Relaxed structures: HfZrN2

In HfZrN2, every Zr atom was replaced by Ti, Mo or Ta. Each began in the structure of HfZrN2, and the atoms and the lattice relaxed within its symmetry.

HfTaN2 (P-6m2), relaxed in PBE (VASP):
{"group": "P-6m2", "cell": {"a": 3.043, "c": 5.574}, "sites": [["Hf", "1d", "1/3", "2/3", 0.5], ["N", "2i", "2/3", "1/3", 0.2417], ["Ta", "1a", 0, 0, 0]]}

HfTiN2 (P-6m2), held on the lattice of HfZrN2, relaxed in PBE (VASP):
{"group": "P-6m2", "cell": {"a": 3.171, "c": 5.469}, "sites": [["Hf", "1d", "1/3", "2/3", 0.5], ["N", "2i", "2/3", "1/3", 0.2446], ["Ti", "1a", 0, 0, 0]]}
